Relaxed structures: RbScTe2

Films of RbScTe2 with (11-20) faces were cut to different thicknesses. Each has the bulk's composition, and bare surfaces. Indices refer to the conventional cell of the ordered crystal (P63/mmc). The in-plane lattice was held at the bulk's, and all atoms relaxed.

RbScTe2 (P63/mmc), relaxed in HSE06:
{"group": "P6_3/mmc", "cell": {"a": 4.319, "c": 16.913}, "sites": [["Rb", "2c", "1/3", "2/3", 0.25], ["Sc", "2a", 0, 0, 0], ["Te", "4f", "1/3", "2/3", 0.5945]]}

RbScTe2 (P63/mmc), relaxed in r2SCAN+D3(BJ):
{"group": "P6_3/mmc", "cell": {"a": 4.293, "c": 16.792}, "sites": [["Rb", "2c", "1/3", "2/3", 0.25], ["Sc", "2a", 0, 0, 0], ["Te", "4f", "1/3", "2/3", 0.5958]]}

The (11-20) surface of RbScTe2 (P63/mmc), 4.3 Å film, relaxed in HSE06:
16
Lattice="16.9078 0 0 0 7.4838 0 0 0 15.1295" pbc="T T F"
Rb 12.681 0.847 6.228
Rb 4.227 6.637 6.228
Te 1.655 1.837 6.293
Te 6.799 1.837 6.293
Te 10.109 5.647 6.293
Te 15.253 5.647 6.293
Sc 0 3.742 7.51
Sc 8.454 3.742 7.51
Sc 0 0 7.62
Sc 8.454 0 7.62
Te 10.109 1.905 8.837
Te 15.253 1.905 8.837
Te 1.655 5.579 8.837
Te 6.799 5.579 8.837
Rb 4.227 2.895 8.901
Rb 12.681 4.589 8.901

The (11-20) surface of RbScTe2 (P63/mmc), 4.3 Å film, relaxed in PBEsol:
16
Lattice="16.7027 0 0 0 7.3769 0 0 0 15.1295" pbc="T T F"
Rb 12.527 0.871 6.245
Rb 4.176 6.506 6.245
Te 1.664 1.806 6.307
Te 6.688 1.806 6.307
Te 10.015 5.571 6.307
Te 15.039 5.571 6.307
Sc 0 3.688 7.504
Sc 8.351 3.688 7.504
Sc 0 0 7.625
Sc 8.351 0 7.625
Te 10.015 1.882 8.823
Te 15.039 1.882 8.823
Te 1.664 5.495 8.823
Te 6.688 5.495 8.823
Rb 4.176 2.817 8.885
Rb 12.527 4.56 8.885

The (11-20) surface of RbScTe2 (P63/mmc), 4.3 Å film, relaxed in r2SCAN:
16
Lattice="16.9137 0 0 0 7.4969 0 0 0 15.1295" pbc="T T F"
Rb 12.685 0.872 6.216
Rb 4.228 6.625 6.216
Te 1.657 1.839 6.288
Te 6.799 1.839 6.288
Te 10.114 5.657 6.288
Te 15.256 5.657 6.288
Sc 0 3.748 7.51
Sc 8.457 3.748 7.51
Sc 0 0 7.619
Sc 8.457 0 7.619
Te 10.114 1.909 8.841
Te 15.256 1.909 8.841
Te 1.657 5.588 8.841
Te 6.799 5.588 8.841
Rb 4.228 2.876 8.914
Rb 12.685 4.621 8.914

The (11-20) surface of RbScTe2 (P63/mmc), 4.3 Å film, relaxed in r2SCAN+D3(BJ):
16
Lattice="16.7969 0 0 0 7.4351 0 0 0 15.1295" pbc="T T F"
Rb 12.598 0.927 6.193
Rb 4.199 6.508 6.193
Te 1.659 1.824 6.275
Te 6.74 1.824 6.275
Te 10.057 5.611 6.275
Te 15.138 5.611 6.275
Sc 0 3.718 7.511
Sc 8.398 3.718 7.511
Sc 0 0 7.619
Sc 8.398 0 7.619
Te 10.057 1.893 8.854
Te 15.138 1.893 8.854
Rb 4.199 2.791 8.936
Rb 12.598 4.645 8.936
Te 1.659 5.542 8.854
Te 6.74 5.542 8.854

The (11-20) surface of RbScTe2 (P63/mmc), 6.4 Å film, relaxed in HSE06:
24
Lattice="16.9078 0 0 0 7.4838 0 0 0 17.259" pbc="T T F"
Rb 12.681 0.826 5.897
Rb 4.227 6.658 5.897
Te 1.427 1.467 6.365
Te 7.027 1.467 6.365
Te 9.881 6.017 6.365
Te 15.481 6.017 6.365
Sc 0 3.742 6.942
Sc 8.454 3.742 6.942
Sc 0 0 8.63
Sc 8.454 0 8.63
Te 10.288 2.31 8.63
Te 15.074 2.31 8.63
Rb 4.227 2.462 8.63
Rb 12.681 5.022 8.63
Te 1.834 5.174 8.63
Te 6.62 5.174 8.63
Sc 0 3.742 10.317
Sc 8.454 3.742 10.317
Te 1.427 1.467 10.894
Te 7.027 1.467 10.894
Te 9.881 6.017 10.894
Te 15.481 6.017 10.894
Rb 12.681 0.826 11.362
Rb 4.227 6.658 11.362

The (11-20) surface of RbScTe2 (P63/mmc), 6.4 Å film, relaxed in PBEsol:
24
Lattice="16.7027 0 0 0 7.3769 0 0 0 17.259" pbc="T T F"
Rb 12.527 0.878 5.974
Rb 4.176 6.499 5.974
Te 1.42 1.42 6.392
Te 6.931 1.42 6.392
Te 9.772 5.957 6.392
Te 15.282 5.957 6.392
Sc 0 3.688 6.957
Sc 8.351 3.688 6.957
Sc 0 0 8.63
Sc 8.351 0 8.63
Te 10.187 2.284 8.63
Te 14.867 2.284 8.63
Rb 4.176 2.395 8.63
Rb 12.527 4.981 8.63
Te 1.836 5.093 8.63
Te 6.515 5.093 8.63
Sc 0 3.688 10.302
Sc 8.351 3.688 10.302
Te 1.42 1.42 10.867
Te 6.931 1.42 10.867
Te 9.772 5.957 10.867
Te 15.282 5.957 10.867
Rb 12.527 0.878 11.285
Rb 4.176 6.499 11.285

The (11-20) surface of RbScTe2 (P63/mmc), 6.4 Å film, relaxed in r2SCAN:
24
Lattice="16.9137 0 0 0 7.4969 0 0 0 17.259" pbc="T T F"
Rb 12.685 0.875 5.917
Rb 4.228 6.622 5.917
Te 1.435 1.47 6.358
Te 7.021 1.47 6.358
Te 9.892 6.027 6.358
Te 15.478 6.027 6.358
Sc 0 3.748 6.939
Sc 8.457 3.748 6.939
Sc 0 0 8.63
Sc 8.457 0 8.63
Te 10.298 2.318 8.63
Te 15.073 2.318 8.63
Rb 4.228 2.446 8.63
Rb 12.685 5.051 8.63
Te 1.841 5.179 8.63
Te 6.616 5.179 8.63
Sc 0 3.748 10.32
Sc 8.457 3.748 10.32
Te 1.435 1.47 10.901
Te 7.021 1.47 10.901
Te 9.892 6.027 10.901
Te 15.478 6.027 10.901
Rb 12.685 0.875 11.342
Rb 4.228 6.622 11.342

The (11-20) surface of RbScTe2 (P63/mmc), 6.4 Å film, relaxed in r2SCAN+D3(BJ):
24
Lattice="16.7969 0 0 0 7.4351 0 0 0 17.259" pbc="T T F"
Rb 12.598 0.921 5.912
Rb 4.199 6.514 5.912
Te 1.437 1.449 6.353
Te 6.961 1.449 6.353
Te 9.835 5.986 6.353
Te 15.36 5.986 6.353
Sc 0 3.718 6.94
Sc 8.398 3.718 6.94
Sc 0 0 8.63
Sc 8.398 0 8.63
Te 10.243 2.3 8.63
Te 14.952 2.3 8.63
Rb 4.199 2.391 8.63
Rb 12.598 5.044 8.63
Te 1.845 5.135 8.63
Te 6.554 5.135 8.63
Sc 0 3.718 10.319
Sc 8.398 3.718 10.319
Te 1.437 1.449 10.906
Te 6.961 1.449 10.906
Te 9.835 5.986 10.906
Te 15.36 5.986 10.906
Rb 12.598 0.921 11.347
Rb 4.199 6.514 11.347

The (11-20) surface of RbScTe2 (P63/mmc), 8.5 Å film, relaxed in HSE06:
32
Lattice="16.9078 0 0 0 7.4838 0 0 0 19.3886" pbc="T T F"
Rb 12.681 0.892 6.05
Rb 4.227 6.592 6.05
Te 1.399 1.521 6.25
Te 7.055 1.521 6.25
Te 9.852 5.962 6.25
Te 15.509 5.962 6.25
Sc 0 3.742 7.161
Sc 8.454 3.742 7.161
Sc 0 0 8.297
Sc 8.454 0 8.297
Rb 4.227 2.615 8.257
Rb 12.681 4.869 8.257
Te 10.187 2.324 8.803
Te 15.174 2.324 8.803
Te 1.734 5.159 8.803
Te 6.72 5.159 8.803
Te 1.734 1.418 10.586
Te 6.72 1.418 10.586
Te 10.187 6.066 10.586
Te 15.174 6.066 10.586
Rb 12.681 1.127 11.131
Sc 0 3.742 11.091
Sc 8.454 3.742 11.091
Rb 4.227 6.357 11.131
Sc 0 0 12.228
Sc 8.454 0 12.228
Te 9.852 2.22 13.139
Te 15.509 2.22 13.139
Te 1.399 5.263 13.139
Te 7.055 5.263 13.139
Rb 4.227 2.85 13.339
Rb 12.681 4.634 13.339

The (11-20) surface of RbScTe2 (P63/mmc), 8.5 Å film, relaxed in PBEsol:
32
Lattice="16.7027 0 0 0 7.3769 0 0 0 19.3886" pbc="T T F"
Rb 12.527 0.923 6.166
Rb 4.176 6.454 6.166
Te 1.397 1.482 6.293
Te 6.954 1.482 6.293
Te 9.748 5.895 6.293
Te 15.306 5.895 6.293
Sc 0 3.688 7.185
Sc 8.351 3.688 7.185
Sc 0 0 8.329
Sc 8.351 0 8.329
Rb 4.176 2.563 8.27
Rb 12.527 4.814 8.27
Te 10.08 2.304 8.831
Te 14.974 2.304 8.831
Te 1.729 5.073 8.831
Te 6.622 5.073 8.831
Te 1.729 1.384 10.557
Te 6.622 1.384 10.557
Te 10.08 5.993 10.557
Te 14.974 5.993 10.557
Rb 12.527 1.125 11.118
Sc 0 3.688 11.06
Sc 8.351 3.688 11.06
Rb 4.176 6.251 11.118
Sc 0 0 12.204
Sc 8.351 0 12.204
Te 9.748 2.207 13.096
Te 15.306 2.207 13.096
Te 1.397 5.17 13.096
Te 6.954 5.17 13.096
Rb 4.176 2.766 13.222
Rb 12.527 4.611 13.222

The (11-20) surface of RbScTe2 (P63/mmc), 8.5 Å film, relaxed in r2SCAN:
32
Lattice="16.9137 0 0 0 7.4969 0 0 0 19.3886" pbc="T T F"
Rb 12.685 0.929 6.068
Rb 4.228 6.568 6.068
Te 1.41 1.525 6.24
Te 7.047 1.525 6.24
Te 9.867 5.972 6.24
Te 15.504 5.972 6.24
Sc 0 3.748 7.15
Sc 8.457 3.748 7.15
Sc 0 0 8.275
Sc 8.457 0 8.275
Rb 4.228 2.605 8.268
Rb 12.685 4.892 8.268
Te 10.199 2.326 8.785
Te 15.172 2.326 8.785
Te 1.742 5.171 8.785
Te 6.715 5.171 8.785
Te 1.742 1.422 10.604
Te 6.715 1.422 10.604
Te 10.199 6.075 10.604
Te 15.172 6.075 10.604
Rb 12.685 1.144 11.12
Sc 0 3.748 11.113
Sc 8.457 3.748 11.113
Rb 4.228 6.353 11.12
Sc 0 0 12.239
Sc 8.457 0 12.239
Te 9.867 2.223 13.149
Te 15.504 2.223 13.149
Te 1.41 5.274 13.149
Te 7.047 5.274 13.149
Rb 4.228 2.819 13.321
Rb 12.685 4.678 13.321

The (11-20) surface of RbScTe2 (P63/mmc), 8.5 Å film, relaxed in r2SCAN+D3(BJ):
32
Lattice="16.7969 0 0 0 7.4351 0 0 0 19.3886" pbc="T T F"
Rb 12.598 0.968 6.083
Rb 4.199 6.467 6.083
Te 1.409 1.504 6.24
Te 6.989 1.504 6.24
Te 9.808 5.931 6.24
Te 15.388 5.931 6.24
Sc 0 3.718 7.148
Sc 8.398 3.718 7.148
Sc 0 0 8.29
Sc 8.398 0 8.29
Rb 4.199 2.56 8.269
Rb 12.598 4.875 8.269
Te 10.14 2.315 8.793
Te 15.056 2.315 8.793
Te 1.741 5.121 8.793
Te 6.657 5.121 8.793
Te 1.741 1.403 10.595
Te 6.657 1.403 10.595
Te 10.14 6.032 10.595
Te 15.056 6.032 10.595
Rb 12.598 1.157 11.12
Sc 0 3.718 11.098
Sc 8.398 3.718 11.098
Rb 4.199 6.278 11.12
Sc 0 0 12.24
Sc 8.398 0 12.24
Te 9.808 2.214 13.148
Te 15.388 2.214 13.148
Te 1.409 5.221 13.148
Te 6.989 5.221 13.148
Rb 4.199 2.749 13.305
Rb 12.598 4.686 13.305

The (11-20) surface of RbScTe2 (P63/mmc), 10.6 Å film, relaxed in HSE06:
40
Lattice="16.9078 0 0 0 7.4838 0 0 0 21.5181" pbc="T T F"
Rb 12.681 0.885 5.89
Rb 4.227 6.599 5.89
Te 1.439 1.476 6.307
Te 7.015 1.476 6.307
Te 9.893 6.008 6.307
Te 15.468 6.008 6.307
Sc 0 3.742 6.996
Sc 8.454 3.742 6.996
Rb 4.227 2.494 8.449
Rb 12.681 4.99 8.449
Sc 0 0 8.463
Sc 8.454 0 8.463
Te 10.189 2.388 8.692
Te 15.173 2.388 8.692
Te 1.735 5.096 8.692
Te 6.719 5.096 8.692
Rb 12.681 1.031 10.759
Te 1.539 1.272 10.759
Te 6.915 1.272 10.759
Sc 0 3.742 10.759
Sc 8.454 3.742 10.759
Te 9.992 6.212 10.759
Te 15.369 6.212 10.759
Rb 4.227 6.453 10.759
Te 10.189 2.388 12.826
Te 15.173 2.388 12.826
Te 1.735 5.096 12.826
Te 6.719 5.096 12.826
Sc 0 0 13.055
Sc 8.454 0 13.055
Rb 4.227 2.494 13.069
Rb 12.681 4.99 13.069
Sc 0 3.742 14.522
Sc 8.454 3.742 14.522
Te 1.439 1.476 15.211
Te 7.015 1.476 15.211
Te 9.893 6.008 15.211
Te 15.468 6.008 15.211
Rb 12.681 0.885 15.628
Rb 4.227 6.599 15.628

The (11-20) surface of RbScTe2 (P63/mmc), 10.6 Å film, relaxed in PBEsol:
40
Lattice="16.7027 0 0 0 7.3769 0 0 0 21.5181" pbc="T T F"
Rb 12.527 0.942 6.025
Rb 4.176 6.435 6.025
Te 1.44 1.436 6.362
Te 6.911 1.436 6.362
Te 9.791 5.941 6.362
Te 15.263 5.941 6.362
Sc 0 3.688 7.029
Sc 8.351 3.688 7.029
Sc 0 0 8.49
Sc 8.351 0 8.49
Rb 4.176 2.437 8.492
Rb 12.527 4.94 8.492
Te 10.082 2.362 8.726
Te 14.972 2.362 8.726
Te 1.73 5.015 8.726
Te 6.621 5.015 8.726
Rb 12.527 1.024 10.759
Te 1.535 1.241 10.759
Te 6.816 1.241 10.759
Sc 0 3.688 10.759
Sc 8.351 3.688 10.759
Te 9.886 6.136 10.759
Te 15.168 6.136 10.759
Rb 4.176 6.353 10.759
Te 10.082 2.362 12.792
Te 14.972 2.362 12.792
Te 1.73 5.015 12.792
Te 6.621 5.015 12.792
Sc 0 0 13.028
Sc 8.351 0 13.028
Rb 4.176 2.437 13.026
Rb 12.527 4.94 13.026
Sc 0 3.688 14.489
Sc 8.351 3.688 14.489
Te 1.44 1.436 15.156
Te 6.911 1.436 15.156
Te 9.791 5.941 15.156
Te 15.263 5.941 15.156
Rb 12.527 0.942 15.493
Rb 4.176 6.435 15.493

The (11-20) surface of RbScTe2 (P63/mmc), 10.6 Å film, relaxed in r2SCAN:
40
Lattice="16.9137 0 0 0 7.4969 0 0 0 21.5181" pbc="T T F"
Rb 12.685 0.941 5.921
Rb 4.228 6.556 5.921
Te 1.449 1.479 6.294
Te 7.008 1.479 6.294
Te 9.906 6.018 6.294
Te 15.465 6.018 6.294
Sc 0 3.748 6.982
Sc 8.457 3.748 6.982
Sc 0 0 8.446
Sc 8.457 0 8.446
Rb 4.228 2.481 8.456
Rb 12.685 5.016 8.456
Te 10.198 2.396 8.681
Te 15.172 2.396 8.681
Te 1.742 5.101 8.681
Te 6.715 5.101 8.681
Rb 12.685 1.038 10.759
Te 1.545 1.275 10.759
Te 6.911 1.275 10.759
Sc 0 3.748 10.759
Sc 8.457 3.748 10.759
Te 10.002 6.222 10.759
Te 15.368 6.222 10.759
Rb 4.228 6.459 10.759
Te 10.198 2.396 12.837
Te 15.172 2.396 12.837
Te 1.742 5.101 12.837
Te 6.715 5.101 12.837
Sc 0 0 13.072
Sc 8.457 0 13.072
Rb 4.228 2.481 13.062
Rb 12.685 5.016 13.062
Sc 0 3.748 14.536
Sc 8.457 3.748 14.536
Te 1.449 1.479 15.224
Te 7.008 1.479 15.224
Te 9.906 6.018 15.224
Te 15.465 6.018 15.224
Rb 12.685 0.941 15.597
Rb 4.228 6.556 15.597

The (11-20) surface of RbScTe2 (P63/mmc), 10.6 Å film, relaxed in r2SCAN+D3(BJ):
40
Lattice="16.7969 0 0 0 7.4351 0 0 0 21.5181" pbc="T T F"
Rb 12.598 0.989 5.954
Rb 4.199 6.446 5.954
Te 1.454 1.459 6.304
Te 6.945 1.459 6.304
Te 9.852 5.976 6.304
Te 15.343 5.976 6.304
Sc 0 3.718 6.988
Sc 8.398 3.718 6.988
Sc 0 0 8.456
Sc 8.398 0 8.456
Rb 4.199 2.437 8.478
Rb 12.598 4.998 8.478
Te 10.141 2.38 8.691
Te 15.054 2.38 8.691
Te 1.743 5.055 8.691
Te 6.656 5.055 8.691
Rb 12.598 1.034 10.759
Te 1.543 1.26 10.759
Te 6.855 1.26 10.759
Sc 0 3.718 10.759
Sc 8.398 3.718 10.759
Te 9.942 6.175 10.759
Te 15.254 6.175 10.759
Rb 4.199 6.401 10.759
Te 10.141 2.38 12.828
Te 15.054 2.38 12.828
Te 1.743 5.055 12.828
Te 6.656 5.055 12.828
Rb 4.199 2.437 13.04
Rb 12.598 4.998 13.04
Sc 0 0 13.062
Sc 8.398 0 13.062
Sc 0 3.718 14.53
Sc 8.398 3.718 14.53
Te 1.454 1.459 15.214
Te 6.945 1.459 15.214
Te 9.852 5.976 15.214
Te 15.343 5.976 15.214
Rb 12.598 0.989 15.564
Rb 4.199 6.446 15.564
